Relaxed structures: Nb2WMo

In Nb2WMo, every W atom was replaced by Ti, V or Ta. Each began in the structure of Nb2WMo, and the atoms and the lattice relaxed within its symmetry.

Nb2WMo (Fm-3m), relaxed in optB86b-vdW (VASP):
{"group": "Fm-3m", "cell": {"a": 6.433}, "sites": [["Mo", "4b", 0, 0, 0.5], ["Nb", "8c", 0.25, 0.25, 0.25], ["W", "4a", 0, 0, 0]]}

Nb2WMo (Fm-3m), relaxed in MS0 (VASP):
{"group": "Fm-3m", "cell": {"a": 6.421}, "sites": [["Mo", "4b", 0, 0, 0.5], ["Nb", "8c", 0.25, 0.25, 0.25], ["W", "4a", 0, 0, 0]]}

Nb2WMo (Fm-3m), relaxed in rSCAN (GPAW):
{"group": "Fm-3m", "cell": {"a": 6.439}, "sites": [["Mo", "4b", 0, 0, 0.5], ["Nb", "8c", 0.25, 0.25, 0.25], ["W", "4a", 0, 0, 0]]}

Nb2WMo (Fm-3m), relaxed in optB88-vdW (CP2K):
{"group": "Fm-3m", "cell": {"a": 6.479}, "sites": [["Mo", "4b", 0, 0, 0.5], ["Nb", "8c", 0.25, 0.25, 0.25], ["W", "4a", 0, 0, 0]]}

Nb2TiMo (Fm-3m), relaxed in optB86b-vdW (VASP):
{"group": "Fm-3m", "cell": {"a": 6.445}, "sites": [["Mo", "4b", 0, 0, 0.5], ["Nb", "8c", 0.25, 0.25, 0.25], ["Ti", "4a", 0, 0, 0]]}

Nb2TiMo (Fm-3m), relaxed in MS0 (VASP):
{"group": "Fm-3m", "cell": {"a": 6.456}, "sites": [["Mo", "4b", 0, 0, 0.5], ["Nb", "8c", 0.25, 0.25, 0.25], ["Ti", "4a", 0, 0, 0]]}

Nb2TiMo (Fm-3m), relaxed in rSCAN (GPAW):
{"group": "Fm-3m", "cell": {"a": 6.463}, "sites": [["Mo", "4b", 0, 0, 0.5], ["Nb", "8c", 0.25, 0.25, 0.25], ["Ti", "4a", 0, 0, 0]]}

Nb2TiMo (Fm-3m), relaxed in optB88-vdW (CP2K):
{"group": "Fm-3m", "cell": {"a": 6.49}, "sites": [["Mo", "4b", 0, 0, 0.5], ["Nb", "8c", 0.25, 0.25, 0.25], ["Ti", "4a", 0, 0, 0]]}

Nb2VMo (Fm-3m), relaxed in optB86b-vdW (VASP):
{"group": "Fm-3m", "cell": {"a": 6.356}, "sites": [["Mo", "4b", 0, 0, 0.5], ["Nb", "8c", 0.25, 0.25, 0.25], ["V", "4a", 0, 0, 0]]}

Nb2VMo (Fm-3m), relaxed in MS0 (VASP):
{"group": "Fm-3m", "cell": {"a": 6.359}, "sites": [["Mo", "4b", 0, 0, 0.5], ["Nb", "8c", 0.25, 0.25, 0.25], ["V", "4a", 0, 0, 0]]}

Nb2VMo (Fm-3m), relaxed in rSCAN (GPAW):
{"group": "Fm-3m", "cell": {"a": 6.371}, "sites": [["Mo", "4b", 0, 0, 0.5], ["Nb", "8c", 0.25, 0.25, 0.25], ["V", "4a", 0, 0, 0]]}

Nb2VMo (Fm-3m), relaxed in HSE06 (our DFT code):
{"group": "Fm-3m", "cell": {"a": 6.346}, "sites": [["Mo", "4b", 0, 0, 0.5], ["Nb", "8c", 0.25, 0.25, 0.25], ["V", "4a", 0, 0, 0]]}

Nb2VMo (Fm-3m), relaxed in optB88-vdW (CP2K):
{"group": "Fm-3m", "cell": {"a": 6.403}, "sites": [["Mo", "4b", 0, 0, 0.5], ["Nb", "8c", 0.25, 0.25, 0.25], ["V", "4a", 0, 0, 0]]}

Nb2TaMo (Fm-3m), relaxed in optB86b-vdW (VASP):
{"group": "Fm-3m", "cell": {"a": 6.499}, "sites": [["Mo", "4b", 0, 0, 0.5], ["Nb", "8c", 0.25, 0.25, 0.25], ["Ta", "4a", 0, 0, 0]]}

Nb2TaMo (Fm-3m), relaxed in MS0 (VASP):
{"group": "Fm-3m", "cell": {"a": 6.485}, "sites": [["Mo", "4b", 0, 0, 0.5], ["Nb", "8c", 0.25, 0.25, 0.25], ["Ta", "4a", 0, 0, 0]]}

Nb2TaMo (Fm-3m), relaxed in rSCAN (GPAW):
{"group": "Fm-3m", "cell": {"a": 6.51}, "sites": [["Mo", "4b", 0, 0, 0.5], ["Nb", "8c", 0.25, 0.25, 0.25], ["Ta", "4a", 0, 0, 0]]}

Nb2TaMo (Fm-3m), relaxed in optB88-vdW (CP2K):
{"group": "Fm-3m", "cell": {"a": 6.544}, "sites": [["Mo", "4b", 0, 0, 0.5], ["Nb", "8c", 0.25, 0.25, 0.25], ["Ta", "4a", 0, 0, 0]]}

Nb2TiMo (Fm-3m), held on the lattice of Nb2WMo, relaxed in r2SCAN (our DFT code):
{"group": "Fm-3m", "cell": {"a": 6.447}, "sites": [["Mo", "4b", 0, 0, 0.5], ["Nb", "8c", 0.25, 0.25, 0.25], ["Ti", "4a", 0, 0, 0]]}

Nb2TiMo (Fm-3m), held on the lattice of Nb2WMo, relaxed in PBEsol (our DFT code):
{"group": "Fm-3m", "cell": {"a": 6.4}, "sites": [["Mo", "4b", 0, 0, 0.5], ["Nb", "8c", 0.25, 0.25, 0.25], ["Ti", "4a", 0, 0, 0]]}

Nb2TiMo (Fm-3m), held on the lattice of Nb2WMo, relaxed in optB86b-vdW (VASP):
{"group": "Fm-3m", "cell": {"a": 6.433}, "sites": [["Mo", "4b", 0, 0, 0.5], ["Nb", "8c", 0.25, 0.25, 0.25], ["Ti", "4a", 0, 0, 0]]}

Nb2TiMo (Fm-3m), held on the lattice of Nb2WMo, relaxed in MS0 (VASP):
{"group": "Fm-3m", "cell": {"a": 6.421}, "sites": [["Mo", "4b", 0, 0, 0.5], ["Nb", "8c", 0.25, 0.25, 0.25], ["Ti", "4a", 0, 0, 0]]}

Nb2TiMo (Fm-3m), held on the lattice of Nb2WMo, relaxed in rSCAN (GPAW):
{"group": "Fm-3m", "cell": {"a": 6.439}, "sites": [["Mo", "4b", 0, 0, 0.5], ["Nb", "8c", 0.25, 0.25, 0.25], ["Ti", "4a", 0, 0, 0]]}

Nb2TiMo (Fm-3m), held on the lattice of Nb2WMo, relaxed in HSE06 (our DFT code):
{"group": "Fm-3m", "cell": {"a": 6.419}, "sites": [["Mo", "4b", 0, 0, 0.5], ["Nb", "8c", 0.25, 0.25, 0.25], ["Ti", "4a", 0, 0, 0]]}

Nb2TiMo (Fm-3m), held on the lattice of Nb2WMo, relaxed in optB88-vdW (CP2K):
{"group": "Fm-3m", "cell": {"a": 6.479}, "sites": [["Mo", "4b", 0, 0, 0.5], ["Nb", "8c", 0.25, 0.25, 0.25], ["Ti", "4a", 0, 0, 0]]}
